Relaxed structures: ScIrCoGa

In ScIrCoGa, every Co atom was replaced by Fe or Rh. Each began in the structure of ScIrCoGa, and the atoms and the lattice relaxed within its symmetry.

ScIrCoGa (F-43m), relaxed in BEEF-vdW (VASP):
{"group": "F-43m", "cell": {"a": 6.154}, "sites": [["Co", "4c", 0.25, 0.25, 0.25], ["Ga", "4b", 0, 0, 0.5], ["Ir", "4d", 0.25, 0.25, 0.75], ["Sc", "4a", 0, 0, 0]]}

ScIrFeGa (F-43m), spin-polarized, relaxed in PBEsol (our DFT code):
{"group": "F-43m", "cell": {"a": 6.075}, "sites": [["Fe", "4c", 0.25, 0.25, 0.25], ["Ga", "4b", 0, 0, 0.5], ["Ir", "4d", 0.25, 0.25, 0.75], ["Sc", "4a", 0, 0, 0]]}

ScIrFeGa (F-43m), spin-polarized, relaxed in BEEF-vdW (VASP):
{"group": "F-43m", "cell": {"a": 6.173}, "sites": [["Fe", "4c", 0.25, 0.25, 0.25], ["Ga", "4b", 0, 0, 0.5], ["Ir", "4d", 0.25, 0.25, 0.75], ["Sc", "4a", 0, 0, 0]]}

ScIrFeGa (F-43m), spin-polarized, relaxed in HSE06 (our DFT code):
{"group": "F-43m", "cell": {"a": 6.245}, "sites": [["Fe", "4c", 0.25, 0.25, 0.25], ["Ga", "4b", 0, 0, 0.5], ["Ir", "4d", 0.25, 0.25, 0.75], ["Sc", "4a", 0, 0, 0]]}

ScIrRhGa (F-43m), relaxed in PBEsol (our DFT code):
{"group": "F-43m", "cell": {"a": 6.168}, "sites": [["Ga", "4b", 0, 0, 0.5], ["Ir", "4d", 0.25, 0.25, 0.75], ["Rh", "4c", 0.25, 0.25, 0.25], ["Sc", "4a", 0, 0, 0]]}

ScIrRhGa (F-43m), relaxed in WC (GPAW):
{"group": "F-43m", "cell": {"a": 6.191}, "sites": [["Ga", "4b", 0, 0, 0.5], ["Ir", "4d", 0.25, 0.25, 0.75], ["Rh", "4c", 0.25, 0.25, 0.25], ["Sc", "4a", 0, 0, 0]]}

ScIrRhGa (F-43m), relaxed in BEEF-vdW (VASP):
{"group": "F-43m", "cell": {"a": 6.268}, "sites": [["Ga", "4b", 0, 0, 0.5], ["Ir", "4d", 0.25, 0.25, 0.75], ["Rh", "4c", 0.25, 0.25, 0.25], ["Sc", "4a", 0, 0, 0]]}

ScIrRhGa (F-43m), relaxed in HSE06 (our DFT code):
{"group": "F-43m", "cell": {"a": 6.192}, "sites": [["Ga", "4b", 0, 0, 0.5], ["Ir", "4d", 0.25, 0.25, 0.75], ["Rh", "4c", 0.25, 0.25, 0.25], ["Sc", "4a", 0, 0, 0]]}

ScIrRhGa (F-43m), held on the lattice of ScIrCoGa, relaxed in r2SCAN (our DFT code):
{"group": "F-43m", "cell": {"a": 6.09}, "sites": [["Ga", "4b", 0, 0, 0.5], ["Ir", "4d", 0.25, 0.25, 0.75], ["Rh", "4c", 0.25, 0.25, 0.25], ["Sc", "4a", 0, 0, 0]]}

ScIrRhGa (F-43m), held on the lattice of ScIrCoGa, relaxed in PBEsol (our DFT code):
{"group": "F-43m", "cell": {"a": 6.058}, "sites": [["Ga", "4b", 0, 0, 0.5], ["Ir", "4d", 0.25, 0.25, 0.75], ["Rh", "4c", 0.25, 0.25, 0.25], ["Sc", "4a", 0, 0, 0]]}

ScIrRhGa (F-43m), held on the lattice of ScIrCoGa, relaxed in BEEF-vdW (VASP):
{"group": "F-43m", "cell": {"a": 6.154}, "sites": [["Ga", "4b", 0, 0, 0.5], ["Ir", "4d", 0.25, 0.25, 0.75], ["Rh", "4c", 0.25, 0.25, 0.25], ["Sc", "4a", 0, 0, 0]]}

ScIrRhGa (F-43m), held on the lattice of ScIrCoGa, relaxed in HSE06 (our DFT code):
{"group": "F-43m", "cell": {"a": 6.087}, "sites": [["Ga", "4b", 0, 0, 0.5], ["Ir", "4d", 0.25, 0.25, 0.75], ["Rh", "4c", 0.25, 0.25, 0.25], ["Sc", "4a", 0, 0, 0]]}
